Relaxed structures: Ca2Pt2In

The amount of Ni in Ca2Pt2In was varied, by putting it in place of one Pt atom in cells of 30 and 10 atoms. In each cell the atoms and the lattice relaxed.

Ni substituting for Pt in Ca2Pt2In (C2/c), 8.33% Ni, relaxed in r2SCAN:
30
Lattice="2.0373 -0.005 -7.8516 5.0138 -8.5199 -0.001 -5.0551 -8.5442 -0.0204" pbc="T T T"
Ni 3.346 -9.318 -7.827
Pt -1.63 -6.495 -7.847
Pt 3.406 -3.649 -7.826
Ca 3.197 -12.232 -6.687
Ca -1.831 -9.392 -6.699
Ca 3.215 -6.53 -6.684
In 1.494 -15.102 -5.909
In 1.56 -9.414 -5.936
In 1.488 -3.666 -5.931
Ca -0.207 -12.219 -5.115
Ca 4.837 -9.36 -5.085
Ca -0.177 -6.551 -5.101
Pt -0.348 -9.338 -3.969
Pt 2.367 -13.443 -3.924
Pt -2.678 -10.592 -3.924
Pt 2.37 -7.749 -3.92
Pt 4.672 -6.463 -3.943
Pt -0.344 -3.641 -3.944
Ca 2.194 -10.55 -2.79
Ca -2.82 -7.705 -2.769
Ca 2.197 -4.849 -2.768
In 0.488 -13.346 -1.98
In 0.546 -7.74 -1.923
In 0.473 -1.983 -1.934
Ca -1.227 -10.542 -1.193
Ca 3.842 -7.664 -1.185
Ca -1.203 -4.84 -1.173
Pt -1.393 -13.438 -0.042
Pt 3.47 -10.477 -0.03
Pt -1.366 -7.75 -0.036

Ni substituting for Pt in Ca2Pt2In (C2/c), 8.33% Ni, relaxed in PBEsol:
30
Lattice="2.0356 -0.0042 -7.8271 4.9625 -8.4419 -0.0124 -4.9962 -8.4618 -0.0053" pbc="T T T"
Ni 3.331 -9.228 -7.801
Pt -1.595 -6.429 -7.81
Pt 3.387 -3.612 -7.805
Ca 3.185 -12.116 -6.669
Ca -1.79 -9.304 -6.667
Ca 3.2 -6.473 -6.665
In 1.499 -14.977 -5.887
In 1.561 -9.34 -5.915
In 1.491 -3.646 -5.91
Ca -0.185 -12.105 -5.093
Ca 4.801 -9.276 -5.081
Ca -0.16 -6.488 -5.081
Pt -0.326 -9.246 -3.952
Pt 2.352 -13.318 -3.912
Pt -2.637 -10.491 -3.897
Pt 2.352 -7.679 -3.908
Pt 4.637 -6.403 -3.941
Pt -0.326 -3.603 -3.93
Ca 2.182 -10.448 -2.78
Ca 2.183 -4.802 -2.761
Ca -2.781 -7.629 -2.75
In 0.493 -13.204 -1.972
In 0.548 -7.651 -1.914
In 0.475 -1.948 -1.929
Ca -1.203 -10.439 -1.182
Ca 3.804 -7.594 -1.188
Ca -1.184 -4.792 -1.166
Pt -1.368 -13.313 -0.036
Pt 3.45 -10.386 -0.039
Pt -1.346 -7.677 -0.031

Ni substituting for Pt in Ca2Pt2In (C2/c), 8.33% Ni, relaxed in HSE06:
30
Lattice="2.0279 -0.0078 -7.8637 5.029 -8.5693 0.0059 -5.066 -8.5911 -0.0325" pbc="T T T"
Pt -1.658 -6.532 -7.867
Ni 3.335 -9.37 -7.841
Pt 3.393 -3.673 -7.837
Ca 3.199 -12.294 -6.696
Ca -1.843 -9.44 -6.717
Ca 3.213 -6.565 -6.691
In 1.488 -15.171 -5.924
In 1.547 -9.449 -5.943
In 1.484 -3.677 -5.935
Ca -0.216 -12.283 -5.133
Ca 4.837 -9.412 -5.097
Ca -0.19 -6.581 -5.118
Pt -0.349 -9.388 -3.973
Pt -0.346 -3.662 -3.954
Pt 2.359 -13.522 -3.932
Pt -2.697 -10.654 -3.941
Pt 2.36 -7.797 -3.924
Pt 4.686 -6.502 -3.945
Ca 2.201 -10.615 -2.788
Ca -2.83 -7.755 -2.78
Ca 2.204 -4.884 -2.768
In 0.489 -13.441 -1.988
In 0.543 -7.794 -1.931
In 0.476 -2.012 -1.944
Ca -1.231 -10.604 -1.2
Ca 3.847 -7.717 -1.185
Ca -1.209 -4.876 -1.181
Pt -1.387 -13.512 -0.05
Pt 3.518 -10.551 -0.028
Pt -1.362 -7.792 -0.042

Ni substituting for Pt in Ca2Pt2In (C2/c), 25% Ni, relaxed in r2SCAN:
10
Lattice="-0.0413 -5.6851 -0.0186 -4.9721 2.8061 -0.0075 2.0091 -0.011 -7.8108" pbc="T T T"
Ni -1.643 -0.835 -7.787
Ca -1.83 -3.721 -6.66
In -3.46 -0.882 -5.954
Ca -0.175 -0.847 -5.06
Pt -0.335 -3.647 -3.943
Pt -2.62 0.74 -3.9
Ca -2.795 -2.067 -2.786
In -4.455 0.755 -1.884
Ca -1.21 -4.848 -1.196
Pt -1.511 -1.976 -0.041

Ni substituting for Pt in Ca2Pt2In (C2/c), 25% Ni, relaxed in PBEsol:
10
Lattice="-0.0331 -5.6292 -0.0148 -4.9241 2.7853 0.0032 2.0077 -0.0086 -7.7822" pbc="T T T"
Ni -1.61 -0.816 -7.749
Ca -1.756 1.948 -6.613
In -3.408 -0.883 -5.917
Ca -0.162 -0.839 -5.042
Pt -0.316 -3.606 -3.924
Pt -2.588 0.737 -3.875
Ca -2.757 -2.037 -2.763
In -4.405 0.773 -1.867
Ca -1.186 -4.795 -1.182
Pt -1.483 -1.96 -0.036

Ni substituting for Pt in Ca2Pt2In (C2/c), 25% Ni, relaxed in HSE06:
10
Lattice="-0.0345 -5.7177 -0.019 -4.9961 2.8283 -0.0149 2.0055 -0.0139 -7.8152" pbc="T T T"
Ni -1.67 -0.836 -7.799
Ca -1.842 -3.733 -6.668
In -3.489 -0.87 -5.957
Ca -0.188 -0.847 -5.074
Pt -0.336 -3.666 -3.943
Pt -2.648 0.745 -3.906
Ca -2.806 -2.079 -2.788
In -4.478 0.756 -1.901
Ca -1.214 -4.879 -1.2
Pt -1.486 -1.995 -0.045
